Magnetic moments of Cs2KNiF6 (Fm-3m)

The starting structure is Materials Project mp-557958.

Method
VASP relaxed the atoms and the lattice in PBE+U, with PBE PAW potentials (F, K_sv, Ni_pv, Cs_sv), a 520 eV cutoff, Gaussian smearing of 0.05 eV, U = 6.2 eV on Ni d and 4×4×4 k-points along the computed cell's own vectors. r2SCAN was run once at that geometry, with no U, from the same starting spins. The spins are collinear and spin–orbit coupling is left out, so no moment has an orbital part. An atom's moment is the part within a sphere round it, so the atoms' moments needn't add up to the cell's. In a test, such moments on V to Ni lay typically 0.2 to 0.4 μB from measured ordered moments. In a test, a search of spin orders like the one below ended with antiparallel spins for three in four known antiferromagnets, and with parallel ones for seven in eight ferromagnets.

Computing times, on virtual CPUs of a shared Intel Xeon server
Method | k-points | Work | Runs | Total CPU time
PBE+U (VASP) | 4×4×4 | 1 cell of 10 atoms, relaxed | 24 | 13 h
r2SCAN (VASP) | 4×4×4 | 1 cell of 10 atoms, fixed geometry | 1 | 6.2 h
A total includes any relaxation, mostly from another method's geometry, and further runs for band edges, spin states, other properties or references, whose cells and meshes can differ.

The PBE+U formation energy is against the pure elements, each relaxed by the same method but with no U on Ni. It includes the fitted corrections of Wang et al. (2021) that the Materials Project uses: −0.462 eV for each F and −2.541 eV for each Ni. In a test on known compounds, such values lay typically 0.05 eV per atom from measured enthalpies, and over 0.18 in one case of ten. It doesn't show whether the crystal is stable against other compounds.

Structure
The crystal is cubic (Fm-3m). Its 10-atom cell in fractional coordinates:
a, b, c = 6.443, 6.443, 6.443 Å; α, β, γ = 60°, 60°, 60°
F 0.7844 0.2134 0.7882
F 0.2086 0.2134 0.7882
F 0.7844 0.7892 0.2125
F 0.7844 0.2134 0.2125
F 0.2086 0.7892 0.2125
F 0.2086 0.7892 0.7882
K 0.4965 0.5013 0.5003
Ni 0.9965 0.0013 0.0003
Cs 0.7465 0.7513 0.7503
Cs 0.2465 0.2513 0.2503

Spin moments in μB, in the same order of atoms:
PBE+U: 0.10 0.10 0.10 0.10 0.10 0.10 0.01 2.33 0.00 0.00
r2SCAN: 0.12 0.12 0.12 0.12 0.12 0.12 0.01 2.21 0.00 0.00

Results
Property | Method and value
Net spin moment of the 10-atom cell | PBE+U gives 3.00 μB, r2SCAN gives 3.00 μB
Formation energy | PBE+U gives −2.675 eV/atom
Volume | PBE+U gives 18.91 Å³ per atom

In PBE+U the state given has parallel spins, and a gap at the computed k-points. Its spins started with sizes of 3 μB on Ni. The crystal was first relaxed from a start with parallel spins, and two other patterns of signs were then tried at that geometry. The first state was taken further. The nearest other had antiparallel spins that cancel, and lay within 1 meV per atom of Ni of it, above or below. So small a difference leaves the true order open. While the symmetry was kept, the lowest of these states had partly filled d levels and no gap. So it was relaxed again with no symmetry, which lets the d orbitals fill otherwise. That lowered it by 43 meV per atom, and gave the structure and values here. The orders weren't compared again. Any distortions of under 0.02 Å were then averaged out.

Experiment
The measured lattice constant a is 8.93 Å (Alter et al., 1974), while PBE+U gives 9.112 Å.